Relaxed structures: Sr2Fe2OS2F2

A uniaxial stress strained Sr2Fe2OS2F2 along [100]. Positive strain is tensile. The atoms and the rest of the lattice relaxed, so that the only stress is the imposed one.

Sr2Fe2OS2F2 (I4/mmm), spin-polarized, relaxed in PBE (VASP):
{"group": "I4/mmm", "cell": {"a": 4.031, "c": 18.262}, "sites": [["F", "4d", 0, 0.5, 0.25], ["Fe", "4c", 0, 0.5, 0], ["O", "2b", 0, 0, 0.5], ["S", "4e", 0, 0, 0.0917], ["Sr", "4e", 0, 0, 0.3301]]}

Sr2Fe2OS2F2 (I4/mmm), -1% uniaxial strain along [100], spin-polarized, relaxed in PBE (VASP):
{"group": "Immm", "cell": {"a": 3.99, "b": 4.045, "c": 18.31}, "sites": [["F", "4j", 0, 0.5, 0.2504], ["Fe", "2b", 0, 0.5, 0.5], ["Fe", "2d", 0, 0.5, 0], ["O", "2c", 0, 0, 0.5], ["S", "4i", 0, 0, 0.0916], ["Sr", "4i", 0, 0, 0.3302]]}

Sr2Fe2OS2F2 (I4/mmm), +1% uniaxial strain along [100], spin-polarized, relaxed in PBE (VASP):
{"group": "Immm", "cell": {"a": 4.015, "b": 4.071, "c": 18.206}, "sites": [["F", "4j", 0, 0.5, 0.2504], ["Fe", "2b", 0, 0.5, 0.5], ["Fe", "2d", 0, 0.5, 0], ["O", "2c", 0, 0, 0.5], ["S", "4i", 0, 0, 0.0917], ["Sr", "4i", 0, 0, 0.33]]}

Sr2Fe2OS2F2 (I4/mmm), +2% uniaxial strain along [100], spin-polarized, relaxed in PBE (VASP):
{"group": "Immm", "cell": {"a": 4.001, "b": 4.111, "c": 18.149}, "sites": [["F", "4j", 0, 0.5, 0.2507], ["Fe", "2b", 0, 0.5, 0.5], ["Fe", "2d", 0, 0.5, 0], ["O", "2c", 0, 0, 0.5], ["S", "4i", 0, 0, 0.0918], ["Sr", "4i", 0, 0, 0.33]]}

Sr2Fe2OS2F2 (I4/mmm), +2% uniaxial strain along [100], other dimensions held, spin-polarized, relaxed in PBE (VASP):
{"group": "Immm", "cell": {"a": 4.031, "b": 4.111, "c": 18.262}, "sites": [["F", "4j", 0, 0.5, 0.2505], ["Fe", "2b", 0, 0.5, 0.5], ["Fe", "2d", 0, 0.5, 0], ["O", "2c", 0, 0, 0.5], ["S", "4i", 0, 0, 0.0916], ["Sr", "4i", 0, 0, 0.3297]]}
